Relaxed structures: Ba3BiO

In Ba3BiO, one Bi atom in 8 was replaced by Ge or In. All runs used one cell of 40 atoms, in which the atoms and the lattice relaxed.

Ba3BiO (Pm-3m), relaxed in r2SCAN+SOC:
{"group": "Pm-3m", "cell": {"a": 5.446}, "sites": [["Ba", "3c", 0, 0.5, 0.5], ["Bi", "1a", 0, 0, 0], ["O", "1b", 0.5, 0.5, 0.5]]}

Ba3BiO (Pm-3m), relaxed in HISS:
{"group": "Pm-3m", "cell": {"a": 5.43}, "sites": [["Ba", "3c", 0, 0.5, 0.5], ["Bi", "1a", 0, 0, 0], ["O", "1b", 0.5, 0.5, 0.5]]}

Ba3BiO (Pm-3m), relaxed in HSE06:
{"group": "Pm-3m", "cell": {"a": 5.441}, "sites": [["Ba", "3c", 0, 0.5, 0.5], ["Bi", "1a", 0, 0, 0], ["O", "1b", 0.5, 0.5, 0.5]]}

Ge substituting for Bi in Ba3BiO (Pm-3m), 1 in 8, relaxed in r2SCAN:
{"group": "Pm-3m", "cell": {"a": 10.873}, "sites": [["Ba", "12i", 0, 0.2455, 0.2455], ["Ba", "12j", 0.2491, 0.2491, 0.5], ["Bi", "1b", 0.5, 0.5, 0.5], ["Bi", "3c", 0, 0.5, 0.5], ["Bi", "3d", 0, 0, 0.5], ["Ge", "1a", 0, 0, 0], ["O", "8g", 0.2498, 0.2498, 0.2498]]}

Ge substituting for Bi in Ba3BiO (Pm-3m), 1 in 8, relaxed in PBEsol:
{"group": "Pm-3m", "cell": {"a": 10.72}, "sites": [["Ba", "12i", 0, 0.2457, 0.2457], ["Ba", "12j", 0.2491, 0.2491, 0.5], ["Bi", "1b", 0.5, 0.5, 0.5], ["Bi", "3c", 0, 0.5, 0.5], ["Bi", "3d", 0, 0, 0.5], ["Ge", "1a", 0, 0, 0], ["O", "8g", 0.2498, 0.2498, 0.2498]]}

Ge substituting for Bi in Ba3BiO (Pm-3m), 1 in 8, relaxed in r2SCAN+SOC:
{"group": "Pm-3m", "cell": {"a": 10.87}, "sites": [["Ba", "12i", 0, 0.2454, 0.2454], ["Ba", "12j", 0.2491, 0.2491, 0.5], ["Bi", "1b", 0.5, 0.5, 0.5], ["Bi", "3c", 0, 0.5, 0.5], ["Bi", "3d", 0, 0, 0.5], ["Ge", "1a", 0, 0, 0], ["O", "8g", 0.2498, 0.2498, 0.2498]]}

Ge substituting for Bi in Ba3BiO (Pm-3m), 1 in 8, relaxed in HISS:
{"group": "Pm-3m", "cell": {"a": 10.839}, "sites": [["Ba", "12i", 0, 0.2457, 0.2457], ["Ba", "12j", 0.2492, 0.2492, 0.5], ["Bi", "1b", 0.5, 0.5, 0.5], ["Bi", "3c", 0, 0.5, 0.5], ["Bi", "3d", 0, 0, 0.5], ["Ge", "1a", 0, 0, 0], ["O", "8g", 0.2498, 0.2498, 0.2498]]}

Ge substituting for Bi in Ba3BiO (Pm-3m), 1 in 8, relaxed in HSE06:
{"group": "Pm-3m", "cell": {"a": 10.861}, "sites": [["Ba", "12i", 0, 0.2458, 0.2458], ["Ba", "12j", 0.2491, 0.2491, 0.5], ["Bi", "1b", 0.5, 0.5, 0.5], ["Bi", "3c", 0, 0.5, 0.5], ["Bi", "3d", 0, 0, 0.5], ["Ge", "1a", 0, 0, 0], ["O", "8g", 0.2498, 0.2498, 0.2498]]}

In substituting for Bi in Ba3BiO (Pm-3m), 1 in 8, relaxed in r2SCAN:
{"group": "Pm-3m", "cell": {"a": 10.913}, "sites": [["Ba", "12i", 0, 0.2477, 0.2477], ["Ba", "12j", 0.249, 0.249, 0.5], ["Bi", "1b", 0.5, 0.5, 0.5], ["Bi", "3c", 0, 0.5, 0.5], ["Bi", "3d", 0, 0, 0.5], ["In", "1a", 0, 0, 0], ["O", "8g", 0.2509, 0.2509, 0.2509]]}

In substituting for Bi in Ba3BiO (Pm-3m), 1 in 8, relaxed in PBEsol:
{"group": "Pm-3m", "cell": {"a": 10.754}, "sites": [["Ba", "12i", 0, 0.2483, 0.2483], ["Ba", "12j", 0.249, 0.249, 0.5], ["Bi", "1b", 0.5, 0.5, 0.5], ["Bi", "3c", 0, 0.5, 0.5], ["Bi", "3d", 0, 0, 0.5], ["In", "1a", 0, 0, 0], ["O", "8g", 0.2507, 0.2507, 0.2507]]}

In substituting for Bi in Ba3BiO (Pm-3m), 1 in 8, relaxed in r2SCAN+SOC:
{"group": "Pm-3m", "cell": {"a": 10.911}, "sites": [["Ba", "12i", 0, 0.2477, 0.2477], ["Ba", "12j", 0.2491, 0.2491, 0.5], ["Bi", "1b", 0.5, 0.5, 0.5], ["Bi", "3c", 0, 0.5, 0.5], ["Bi", "3d", 0, 0, 0.5], ["In", "1a", 0, 0, 0], ["O", "8g", 0.251, 0.251, 0.251]]}

In substituting for Bi in Ba3BiO (Pm-3m), 1 in 8, relaxed in HISS:
{"group": "Pm-3m", "cell": {"a": 10.88}, "sites": [["Ba", "12i", 0, 0.2478, 0.2478], ["Ba", "12j", 0.2491, 0.2491, 0.5], ["Bi", "1b", 0.5, 0.5, 0.5], ["Bi", "3c", 0, 0.5, 0.5], ["Bi", "3d", 0, 0, 0.5], ["In", "1a", 0, 0, 0], ["O", "8g", 0.2511, 0.2511, 0.2511]]}

In substituting for Bi in Ba3BiO (Pm-3m), 1 in 8, relaxed in HSE06:
{"group": "Pm-3m", "cell": {"a": 10.903}, "sites": [["Ba", "12i", 0, 0.248, 0.248], ["Ba", "12j", 0.2491, 0.2491, 0.5], ["Bi", "1b", 0.5, 0.5, 0.5], ["Bi", "3c", 0, 0.5, 0.5], ["Bi", "3d", 0, 0, 0.5], ["In", "1a", 0, 0, 0], ["O", "8g", 0.2511, 0.2511, 0.2511]]}
